RbSnAlF6 (P1)

This crystal was modelled from CsSnAlF6 (P1) by replacing Cs by Rb.

Structure relaxed by PBEsol in our DFT code. Also run on that structure: the hybrid HSE06 (VASP) and the hybrid DD-r2SCANH (our DFT code). Relaxed separately: r2SCAN (our DFT code).

Computing times, on virtual CPUs of a shared AMD EPYC server
Method | k-points | One run
PBEsol (our DFT code) | 5×5×4 | 42 s on 1 CPU
r2SCAN (our DFT code) | 5×5×4 | 45 s on 1 CPU
DD-r2SCANH (our DFT code) | 3×3×2 | 71 s on 1 CPU
HSE06 (VASP) | 3×3×3 | not given
HSE06+BSE (VASP) | 4×4×4 | not given
One run is the wall time to compute the 9-atom cell from scratch, at fixed geometry with those k-points, plus any analysis of its bands, orbitals and charges, which differs between methods. One run of DD-r2SCANH (our DFT code) leaves out the run for its permittivity. Semilocal runs correct the energies, forces and stresses of HSE06 (VASP) for a coarse k-mesh, and a single run's time leaves them out. The time of a method with +BSE in its name includes its semilocal bands and screening, but not the run whose gap it borrows.

DD-r2SCANH is a dielectric-dependent global hybrid on r2SCAN, whose share of exact exchange is 1/ε∞. By the cell's electronic permittivity in r2SCAN, 1/ε∞ is 42.6%. The HSE06 k-mesh is coarse, which can put its gap about 0.05 eV off. A review of the runs doubts the band gap and formation energy from r2SCAN (our DFT code), as this method may have relaxed the cell to another structure than the given one.

The crystal is triclinic (P1). Its primitive cell in JSON:
{"lattice_angstrom": [[5.4905, 0.022, -0.0166], [2.6359, 4.8797, -0.033], [-0.0139, -0.0097, 5.3649]], "species": ["F", "F", "F", "F", "F", "F", "Al", "Sn", "Rb"], "fractional": [[0.0105, 0.5105, 0.7739], [0.1461, 0.2592, 0.3656], [0.1995, 0.6959, 0.4329], [0.4702, 0.0404, 0.7482], [0.5071, 0.4969, 0.7922], [0.6364, 0.2421, 0.3948], [0.3248, 0.3623, 0.5809], [0.6632, 0.6515, 0.4799], [0.9997, 0.0063, 0.9842]]}

Al has 6 F at 1.77 to 1.88 Å; Sn has 6 F at 2.24 to 2.57 Å.

At 0 K, PBEsol finds no imaginary vibration at the zone centre. The machine-learned potential PET-MAD-S 1.6+D3(BJ) relaxes the crystal into a higher symmetry, or very nearly so.

Property | Method and value
Band gap (eV) | PBEsol gives 4.55, HSE06 gives 5.82, r2SCAN gives 5.13, DD-r2SCANH gives 8.13
Formation energy (eV/atom) | PBEsol gives −2.984, r2SCAN gives −3.209
Volume per atom (Å³) | PBEsol gives 15.94, r2SCAN gives 15.65
Mean static permittivity | PBEsol gives 17.1
Bulk modulus (GPa) | PBEsol gives 21, r2SCAN gives 24
Harmonic-mean electron mass (m_e) | PBEsol gives 1.073, HSE06 gives 1.025, r2SCAN gives 1.066

In PBEsol the gap is indirect; the valence edge is mainly Sn s and F p. Excitons were added by the Bethe-Salpeter equation (HSE06+BSE, in VASP), on PBEsol bands moved rigidly to the gap of HSE06. In tests, such excitons' binding energies lay up to 35% above those of published calculations. The ions are held still. In a polar crystal their screening weakens the real binding, at times severalfold if it is well under 1 eV. The equation's k-mesh and limited bands can put its refractive index 5% off, or 10% near the absorption edge. HSE06's gap is often 1 to 3 eV too narrow in a wide-gap crystal, and about 1 eV in a thin film, which puts the excitons too low by as much, and an index up to 15% too high. In HSE06+BSE, the lowest direct exciton's binding energy is 1.46 eV, the lowest bright exciton's energy is 4.67 eV and the mean refractive index at 589 nm is 1.73. The binding energy counts from the smallest direct gap, and that exciton is bright.